Magnetic moments of Sc11Fe3Ir (Fm-3m)

The starting structure is that of Sc11Ir4 (Fm-3m), with the Ir on one of its sites replaced by Fe.

VASP relaxed the atoms and the lattice in PBE, with PBE PAW potentials (Sc_sv, Fe_pv, Ir), a 520 eV cutoff, Gaussian smearing of 0.1 eV and 4×4×4 k-points along the computed cell's own vectors. The spins are collinear and spin–orbit coupling is left out, so no moment has an orbital part. An atom's moment is the part within a sphere round it, so the atoms' moments needn't add up to the cell's.

Computing times, on virtual CPUs of a shared Intel Xeon server
Method | k-points | Work | Runs | Total CPU time
PBE (VASP) | 4×4×4 | 1 cell of 30 atoms, relaxed | 4 | 14 h
A total includes any relaxation, mostly from another method's geometry, and further runs for band edges, spin states, other properties or references, whose cells and meshes can differ.

The PBE formation energy is against the pure elements, each relaxed by the same method, and has no fitted corrections. In a test on known compounds, such values lay typically 0.05 eV per atom from measured enthalpies, and over 0.18 in one case of ten. It doesn't show whether the crystal is stable against other compounds.

Net spin moment of the 30-atom cell: PBE gives 0.00 μB
Formation energy: PBE gives −0.208 eV/atom
Volume: PBE gives 19.31 Å³ per atom

In PBE the state given has no atom with a moment of 0.1 μB or more, and no gap or one of under 0.1 eV. Its spins started with sizes of 3 μB on Fe. The crystal was first relaxed from a start with parallel spins, and two other patterns of signs were then tried at that geometry. Both ended with much the same moments as the first. An order that wasn't tried may lie lower. The relaxation kept the symmetry of the atoms and their starting spins. Any distortions of under 0.02 Å were then averaged out.

The crystal is cubic (Fm-3m). Its 30-atom cell in JSON:
{"lattice_angstrom": [[0.0, 6.6169, 6.6169], [6.6169, 0.0, 6.6169], [6.6169, 6.6169, 0.0]], "species": ["Sc", "Sc", "Sc", "Sc", "Sc", "Sc", "Sc", "Sc", "Sc", "Sc", "Sc", "Sc", "Sc", "Sc", "Sc", "Sc", "Sc", "Sc", "Sc", "Sc", "Sc", "Sc", "Fe", "Fe", "Fe", "Fe", "Fe", "Fe", "Ir", "Ir"], "fractional": [[0.1558, 0.5327, 0.1558], [0.8442, 0.8442, 0.4673], [0.8442, 0.8442, 0.8442], [0.4673, 0.8442, 0.8442], [0.1558, 0.1558, 0.1558], [0.5327, 0.1558, 0.1558], [0.1558, 0.1558, 0.5327], [0.8442, 0.4673, 0.8442], [0.2009, 0.2009, 0.7991], [0.2009, 0.7991, 0.7991], [0.7991, 0.2009, 0.2009], [0.2009, 0.7991, 0.2009], [0.7991, 0.2009, 0.7991], [0.7991, 0.7991, 0.2009], [0.6185, 0.1446, 0.6185], [0.3815, 0.3815, 0.8554], [0.8554, 0.3815, 0.3815], [0.3815, 0.3815, 0.3815], [0.1446, 0.6185, 0.6185], [0.6185, 0.6185, 0.6185], [0.6185, 0.6185, 0.1446], [0.3815, 0.8554, 0.3815], [0.5, 0.0, 0.5], [0.0, 0.5, 0.0], [0.0, 0.0, 0.5], [0.5, 0.0, 0.0], [0.0, 0.5, 0.5], [0.5, 0.5, 0.0], [0.5, 0.5, 0.5], [0.0, 0.0, 0.0]]}

Spin moments in μB, in the same order of atoms:
PBE: 0.00 0.00 0.00 0.00 0.00 0.00 0.00 0.00 0.00 0.00 0.00 0.00 0.00 0.00 0.00 0.00 0.00 0.00 0.00 0.00 0.00 0.00 0.00 0.00 0.00 0.00 0.00 0.00 0.00 0.00